Relaxed structures from a DFT study of In on Zr's site in Pb2ZrTiO6 (R3m)

They can include metastable forms and reference structures, such as a clean host or a free molecule. Learned potentials proposed many of the starting structures, and made any amorphous part.

A periodic cell (1 In, 36 O, 12 Pb, 6 Ti and 5 Zr atoms, charge +3), relaxed in DD-RSH-CAM:
60
Lattice="5.7339 -6.621 -4.7477 -2.867 8.2762 -4.7477 5.7339 6.621 4.7477" pbc="T T T"
O 4.105 2.547 -7.539
Pb 2.888 4.753 -7.189
Ti 2.925 1.637 -6.171
O 7.299 6.033 -5.384
O 5.522 -1.745 -5.301
O 2.737 3.278 -5.25
O 4.467 5.631 -5.316
O 4.359 0.921 -5.224
O 1.458 5.877 -5.232
Pb 2.928 -1.63 -4.85
Pb 5.756 3.255 -4.837
Zr 5.797 -0.159 -3.88
Zr 8.512 4.964 -3.864
Zr 2.886 4.944 -3.813
O 6.504 1.568 -2.968
O 6.877 4.302 -2.961
O 3.889 9.808 -2.972
O 3.119 -3.116 -2.92
O 7.2 -1.295 -2.912
O 4.303 3.831 -2.88
O 3.155 6.746 -2.897
O 1.415 8.691 -2.923
O 4.133 -0.685 -2.834
O 0.31 1.733 -2.825
O 1.243 4.25 -2.808
O 8.706 6.661 -2.813
O 7.062 9.007 -2.78
Pb 0.029 6.746 -2.51
Pb 5.797 6.721 -2.469
Pb 2.948 1.582 -2.441
Pb 8.584 1.737 -2.273
Pb 2.846 11.619 -2.25
Ti 2.965 -1.751 -1.454
Ti 0.122 3.249 -1.468
Ti 5.718 3.453 -1.531
Ti 2.772 8.226 -1.548
Ti 8.511 -1.593 -1.444
O 4.521 2.284 -0.688
O 7.396 2.739 -0.744
O 4.386 7.723 -0.671
O 2.511 9.996 -0.717
O 2.641 -0.114 -0.64
O 10.097 2.264 -0.627
O 5.501 4.983 -0.616
O 1.552 7.229 -0.645
O 4.353 12.134 -0.615
O 8.318 0.023 -0.533
O 1.494 2.659 -0.463
O 7.236 7.328 -0.481
Pb 5.653 0.095 -0.089
Pb 2.891 4.927 -0.08
Pb 5.768 9.886 -0.068
Pb 0.094 0.017 0.001
Zr 5.659 6.722 0.844
In 2.939 1.674 0.859
Zr 8.614 1.76 0.891
O 3.649 3.533 1.804
O 3.826 6.562 1.839
O 3.934 10.14 1.8
O 6.612 5.21 1.866

A periodic cell (36 O, 12 Pb, 6 Ti and 6 Zr atoms), relaxed in HSE06:
60
Lattice="5.7339 -6.621 -4.7477 -2.867 8.2762 -4.7477 5.7339 6.621 4.7477" pbc="T T T"
O 4.227 2.39 -7.615
Ti 2.891 1.679 -6.229
O 5.735 -1.66 -5.327
O 4.282 0.812 -5.314
O 2.866 3.299 -5.316
O 1.435 5.786 -5.329
O 4.318 5.802 -5.304
O 7.161 5.781 -5.326
Pb 2.935 -1.641 -4.753
Pb 0.005 3.3 -4.744
Pb 5.723 3.329 -4.731
Pb 8.573 8.274 -4.737
Zr 5.771 0.014 -3.86
Zr 2.867 4.975 -3.861
Zr 8.601 4.952 -3.86
O 4.266 -0.914 -2.89
O 7.267 -0.89 -2.871
O 5.702 1.749 -2.869
O 1.349 4.073 -2.876
O 4.364 4.081 -2.877
O 7.073 4.086 -2.871
O 2.817 6.722 -2.874
O 8.553 6.705 -2.881
O 4.227 9.026 -2.873
O 1.519 9.082 -2.882
O 7.244 9.054 -2.877
Pb 5.616 -3.241 -2.43
Pb 8.726 1.629 -2.425
Pb 2.939 1.699 -2.405
Pb 0.025 6.644 -2.414
Pb 5.807 6.659 -2.419
Ti 8.579 -1.665 -1.482
Ti 2.83 -1.649 -1.48
Ti 0.024 3.32 -1.484
Ti 5.769 3.313 -1.478
Ti 2.889 8.266 -1.483
O 2.901 -0.002 -0.576
O 8.635 -0.003 -0.581
O 1.428 2.482 -0.57
O 4.304 2.493 -0.568
O 7.15 2.482 -0.551
O 10.043 2.491 -0.571
O 5.735 4.96 -0.568
O 4.284 7.448 -0.562
O 1.433 7.458 -0.577
O 7.164 7.455 -0.578
O 2.875 9.928 -0.582
O 4.316 12.43 -0.556
Pb 5.7 0.01 -0.003
Pb 2.92 4.971 -0.002
Zr 2.849 1.657 0.885
Zr 8.589 1.655 0.878
Zr 5.775 6.609 0.882
O 2.914 3.41 1.871
O 8.644 3.399 1.879
O 7.286 5.742 1.882
O 4.237 5.758 1.866
O 5.694 8.366 1.87
O 4.378 10.707 1.876
Pb 5.651 3.285 2.336

A periodic cell (36 O, 12 Pb, 6 Ti and 6 Zr atoms), relaxed in DD-RSH-CAM:
60
Lattice="5.7339 -6.621 -4.7477 -2.867 8.2762 -4.7477 5.7339 6.621 4.7477" pbc="T T T"
O 4.217 2.403 -7.624
Ti 2.892 1.68 -6.232
O 5.727 -1.663 -5.338
O 4.289 0.824 -5.326
O 2.858 3.299 -5.327
O 1.436 5.794 -5.338
O 4.32 5.8 -5.317
O 7.16 5.786 -5.334
Pb 2.944 -1.637 -4.734
Pb 0.002 3.299 -4.725
Pb 5.72 3.33 -4.711
Pb 2.832 8.285 -4.732
Pb 8.573 8.277 -4.718
Zr 5.778 0.016 -3.856
Zr 2.867 4.976 -3.857
Zr 8.6 4.954 -3.856
O 4.265 -0.903 -2.9
O 7.27 -0.895 -2.878
O 5.716 1.752 -2.877
O 1.342 4.083 -2.883
O 4.362 4.076 -2.887
O 7.068 4.093 -2.876
O 2.829 6.725 -2.883
O 8.567 6.706 -2.889
O 4.221 9.036 -2.88
O 7.238 9.043 -2.885
O 1.513 9.073 -2.889
Pb 5.62 -3.243 -2.404
Pb 8.727 1.632 -2.402
Pb 2.942 1.696 -2.379
Pb 0.023 6.643 -2.389
Pb 5.803 6.663 -2.394
Pb 2.785 11.562 -2.388
Ti 8.577 -1.662 -1.483
Ti 2.829 -1.65 -1.483
Ti 0.027 3.321 -1.487
Ti 5.774 3.316 -1.479
Ti 2.889 8.268 -1.486
O 2.892 -0.004 -0.585
O 8.629 -0.005 -0.59
O 1.433 2.491 -0.581
O 4.312 2.488 -0.578
O 7.157 2.491 -0.562
O 10.05 2.484 -0.583
O 5.731 4.957 -0.575
O 1.442 7.45 -0.587
O 7.173 7.449 -0.587
O 4.29 7.457 -0.576
O 2.866 9.924 -0.59
O 4.32 12.424 -0.568
Pb 2.927 4.972 0.016
Zr 2.849 1.658 0.888
Zr 8.587 1.657 0.882
Zr 5.779 6.61 0.885
O 2.918 3.412 1.864
O 8.656 3.403 1.87
O 7.288 5.736 1.876
O 4.237 5.763 1.857
O 5.706 8.368 1.861
O 4.374 10.698 1.866
